Relaxed structures: Ti2Ga

In Ti2Ga, every Ga atom was replaced by Li or Mg. Each began in the structure of Ti2Ga, and the atoms and the lattice relaxed within its symmetry.

Ti2Li (P63/mmc), spin-polarized, relaxed in r2SCAN (doubtful):
{"group": "P6_3/mmc", "cell": {"a": 4.639, "c": 5.446}, "sites": [["Li", "2c", "1/3", "2/3", 0.25], ["Ti", "2a", 0, 0, 0], ["Ti", "2d", "1/3", "2/3", 0.75]]}

Ti2Mg (P63/mmc), spin-polarized, relaxed in PBEsol:
{"group": "P6_3/mmc", "cell": {"a": 4.66, "c": 5.686}, "sites": [["Mg", "2c", "1/3", "2/3", 0.25], ["Ti", "2a", 0, 0, 0], ["Ti", "2d", "1/3", "2/3", 0.75]]}

Ti2Mg (P63/mmc), held on the lattice of Ti2Ga, spin-polarized, relaxed in PBEsol:
{"group": "P6_3/mmc", "cell": {"a": 4.475, "c": 5.387}, "sites": [["Mg", "2c", "1/3", "2/3", 0.25], ["Ti", "2a", 0, 0, 0], ["Ti", "2d", "1/3", "2/3", 0.75]]}
